Relaxed structures: Hf2Zr2S7Te

Superlattices of Hf2Zr2S7Te and Hf2Sn2S7Te were built with (100) interfaces. Each has n planes of Zr and then n of Sn, and n was varied. Indices refer to the conventional cell of the ordered crystal (Cm). Each stands free: its atoms and lattice relaxed, so the two kinds of layer share one in-plane lattice. The two pure crystals are given unstrained, in the same structure.

Hf2Zr2S7Te (Cm), relaxed in rev-vdW-DF2 (VASP):
{"group": "Cm", "cell": {"a": 24.969, "b": 3.66, "c": 6.348, "beta": 104.61}, "sites": [["Hf", "2a", 0.2536, 0, 0.2553], ["Hf", "2a", 0.4915, 0.5, 0.9973], ["S", "2a", 0.0531, 0, 0.3829], ["S", "2a", 0.1937, 0.5, 0.36], ["S", "2a", 0.1939, 0, 0.8644], ["S", "2a", 0.3133, 0.5, 0.1505], ["S", "2a", 0.3138, 0, 0.6442], ["S", "2a", 0.4332, 0, 0.093], ["S", "2a", 0.4346, 0.5, 0.6067], ["Te", "2a", 0.0727, 0.5, 0.9042], ["Zr", "2a", 0.254, 0.5, 0.7548], ["Zr", "2a", 0.4927, 0, 0.4866]]}

Hf2ZrSnS7Te (Cm), 1 + 1 superlattice, relaxed in rev-vdW-DF2 (VASP):
{"group": "Cm", "cell": {"a": 25.152, "b": 3.65, "c": 6.453, "beta": 104.86}, "sites": [["Hf", "2a", 0.2536, 0, 0.2547], ["Hf", "2a", 0.4838, 0.5, 0.9929], ["S", "2a", 0.0552, 0, 0.3556], ["S", "2a", 0.1945, 0.5, 0.3611], ["S", "2a", 0.1946, 0, 0.8652], ["S", "2a", 0.312, 0.5, 0.1479], ["S", "2a", 0.3128, 0, 0.6415], ["S", "2a", 0.4302, 0, 0.0992], ["S", "2a", 0.437, 0.5, 0.6005], ["Sn", "2a", 0.0013, 0.5, 0.502], ["Te", "2a", 0.0713, 0.5, 0.9249], ["Zr", "2a", 0.2538, 0.5, 0.7544]]}

Hf2ZrSnS7Te (Pm), 2 + 2 superlattice, relaxed in rev-vdW-DF2 (VASP):
{"group": "Pm", "cell": {"a": 6.437, "b": 3.654, "c": 24.226, "beta": 90.23}, "sites": [["Hf", "1a", 0.0003, 0, 0.7476], ["Hf", "1a", 0.0103, 0, 0.0084], ["Hf", "1b", 0.5008, 0.5, 0.2467], ["Hf", "1b", 0.5069, 0.5, 0.5162], ["S", "1a", 0.3264, 0, 0.6877], ["S", "1a", 0.3324, 0, 0.9474], ["S", "1a", 0.3443, 0, 0.1855], ["S", "1a", 0.6629, 0, 0.3061], ["S", "1a", 0.6667, 0, 0.5702], ["S", "1a", 0.6694, 0, 0.8064], ["S", "1a", 0.6785, 0, 0.0644], ["S", "1b", 0.1608, 0.5, 0.5634], ["S", "1b", 0.1645, 0.5, 0.0661], ["S", "1b", 0.1669, 0.5, 0.8069], ["S", "1b", 0.169, 0.5, 0.3057], ["S", "1b", 0.7981, 0.5, 0.4448], ["S", "1b", 0.8271, 0.5, 0.1847], ["S", "1b", 0.8348, 0.5, 0.6888], ["Sn", "1a", 0.0019, 0, 0.2441], ["Sn", "1a", 0.999, 0, 0.4986], ["Te", "1a", 0.3505, 0, 0.4281], ["Te", "1b", 0.8327, 0.5, 0.9275], ["Zr", "1b", 0.4964, 0.5, 0.0078], ["Zr", "1b", 0.4995, 0.5, 0.7468]]}

Hf2Sn2S7Te (Cm), relaxed in r2SCAN+D3(BJ) (VASP):
{"group": "Cm", "cell": {"a": 25.345, "b": 3.639, "c": 6.482, "beta": 104.43}, "sites": [["Hf", "2a", 0.2529, 0, 0.253], ["Hf", "2a", 0.4852, 0.5, 0.995], ["S", "2a", 0.0529, 0, 0.3611], ["S", "2a", 0.1947, 0.5, 0.359], ["S", "2a", 0.1953, 0, 0.862], ["S", "2a", 0.3114, 0.5, 0.1505], ["S", "2a", 0.3123, 0, 0.641], ["S", "2a", 0.4323, 0, 0.1027], ["S", "2a", 0.4383, 0.5, 0.6025], ["Sn", "2a", 0.0002, 0.5, 0.5019], ["Sn", "2a", 0.2543, 0.5, 0.7543], ["Te", "2a", 0.0703, 0.5, 0.917]]}

Hf2Sn2S7Te (Cm), relaxed in rev-vdW-DF2 (VASP):
{"group": "Cm", "cell": {"a": 25.119, "b": 3.651, "c": 6.51, "beta": 104.47}, "sites": [["Hf", "2a", 0.252, 0, 0.2526], ["Hf", "2a", 0.4838, 0.5, 0.9937], ["S", "2a", 0.055, 0, 0.3542], ["S", "2a", 0.1929, 0.5, 0.357], ["S", "2a", 0.1936, 0, 0.8621], ["S", "2a", 0.3122, 0.5, 0.1545], ["S", "2a", 0.3135, 0, 0.6387], ["S", "2a", 0.4306, 0, 0.1017], ["S", "2a", 0.4378, 0.5, 0.6021], ["Sn", "2a", 0.0022, 0.5, 0.5044], ["Sn", "2a", 0.2546, 0.5, 0.7556], ["Te", "2a", 0.0718, 0.5, 0.9234]]}
